Relaxed structures: Pt3Cd3Sn2

Biaxial strain was applied to Pt3Cd3Sn2 in the (001) plane. Positive strain is tensile. Indices refer to the conventional cell of the ordered crystal (Pmm2). The atoms and the rest of the lattice relaxed, so that the only stress is the imposed one.

Pt3Cd3Sn2 (Pmm2), relaxed in PBE (GPAW):
{"group": "Pmm2", "cell": {"a": 3.433, "b": 8.223, "c": 6.071}, "sites": [["Cd", "1b", 0, 0.5, 0.1312], ["Cd", "2g", 0, 0.2058, 0.8777], ["Pt", "1c", 0.5, 0, 0.658], ["Pt", "2h", 0.5, 0.2532, 0.2694], ["Sn", "1a", 0, 0, 0.3263], ["Sn", "1d", 0.5, 0.5, 0.5902]]}

Pt3Cd3Sn2 (Pmm2), +1% biaxial strain in the (001) plane, relaxed in PBE (GPAW):
{"group": "Pmm2", "cell": {"a": 3.463, "b": 8.3, "c": 5.959}, "sites": [["Cd", "1b", 0, 0.5, 0.1339], ["Cd", "2g", 0, 0.2077, 0.8737], ["Pt", "1c", 0.5, 0, 0.6589], ["Pt", "2h", 0.5, 0.253, 0.2716], ["Sn", "1a", 0, 0, 0.3227], ["Sn", "1d", 0.5, 0.5, 0.594]]}

Pt3Cd3Sn2 (Pmm2), +2% biaxial strain in the (001) plane, relaxed in PBE (GPAW):
{"group": "Pmm2", "cell": {"a": 3.498, "b": 8.382, "c": 5.85}, "sites": [["Cd", "1b", 0, 0.5, 0.136], ["Cd", "2g", 0, 0.2094, 0.8699], ["Pt", "1c", 0.5, 0, 0.6604], ["Pt", "2h", 0.5, 0.2525, 0.2732], ["Sn", "1a", 0, 0, 0.3201], ["Sn", "1d", 0.5, 0.5, 0.5973]]}

Pt3Cd3Sn2 (Pmm2), +3% biaxial strain in the (001) plane, relaxed in PBE (GPAW):
{"group": "Pmm2", "cell": {"a": 3.532, "b": 8.464, "c": 5.746}, "sites": [["Cd", "1b", 0, 0.5, 0.1371], ["Cd", "2g", 0, 0.2106, 0.8664], ["Pt", "1c", 0.5, 0, 0.6621], ["Pt", "2h", 0.5, 0.2522, 0.275], ["Sn", "1a", 0, 0, 0.3179], ["Sn", "1d", 0.5, 0.5, 0.6001]]}

Pt3Cd3Sn2 (Pmm2), +3% biaxial strain in the (001) plane, other dimensions held, relaxed in PBE (GPAW):
{"group": "Pmm2", "cell": {"a": 3.532, "b": 8.464, "c": 6.088}, "sites": [["Cd", "1b", 0, 0.5, 0.1306], ["Cd", "2g", 0, 0.1995, 0.8844], ["Pt", "1c", 0.5, 0, 0.6624], ["Pt", "2h", 0.5, 0.2507, 0.2641], ["Sn", "1a", 0, 0, 0.3368], ["Sn", "1d", 0.5, 0.5, 0.5733]]}
